Tetragonal Mn2Fe3Pt2Ni3 from first principles

The starting structure is that of NiFe (P4/mmm), with 2/5 of the Ni replaced by Pt and 2/5 of the Fe replaced by Mn in one ordered arrangement.

How was it computed?
We optimised the atoms and lattice with plane-wave r2SCAN, keeping the symmetry. We then ran the hybrid HSE06 on the result.

Computing times, on virtual CPUs of a shared AMD EPYC server
Method | k-points | One run
r2SCAN | 13×13×2 | 2.6 min on 2 CPUs
r2SCAN+rVV10 | 13×13×2 | 2.3 min on 1 CPU
HSE06 | 12×12×2 | 2.1 min on 16 CPUs
HSEsol | 12×12×2 | 2 min on 16 CPUs
One run is the wall time to compute the 10-atom cell from scratch, at fixed geometry with those k-points, plus any analysis of its bands, orbitals and charges, which differs between methods.

r2SCAN tends to overstate a metal's moments. The formation energy's elemental references include antiferromagnetic fcc Mn. HSE06 tends to make a metal's bands too wide and its moments too large, so a GGA is often nearer to measurement. Bulk Mn2Fe3Pt2Ni3 was computed with parallel spins. At its relaxed geometry under PBEsol, the lower of two antiparallel starts ends about 30 meV per magnetic atom lower, so the moment, gap and stability given are not the ground state's. That test may not hold for r2SCAN, which finds much larger moments.

Where are the atoms?
{"space_group": "P4mm (No. 99)", "abc_angstrom": [2.73, 2.73, 17.244], "angles": [90, 90, 90], "sites": [["Mn", "1a", 0, 0, 0.5797], ["Mn", "1a", 0, 0, 0.8017], ["Fe", "1a", 0, 0, 0.0197], ["Fe", "1a", 0, 0, 0.2066], ["Fe", "1a", 0, 0, 0.3919], ["Ni", "1b", 0.5, 0.5, 0.1145], ["Ni", "1b", 0.5, 0.5, 0.3001], ["Ni", "1b", 0.5, 0.5, 0.482], ["Pt", "1b", 0.5, 0.5, 0.6903], ["Pt", "1b", 0.5, 0.5, 0.9136]]}

What is known of its stability?
At 0 K, PBEsol in a DFT program finds no imaginary vibration at the zone centre.

What does the calculation predict?
Property | r2SCAN | HSE06
Formation energy (eV/atom) | −0.243 | n/a
Spin moment per atom (μB) | 2.03 | 2.14
Volume per atom (Å³) | 12.85 | n/a

It has no band gap in r2SCAN, and the states at the Fermi level are mainly Fe d and Ni d. It has none in HSE06 or HSEsol either. PBEsol in a DFT program disagrees on the formation energy, giving −0.048 eV/atom.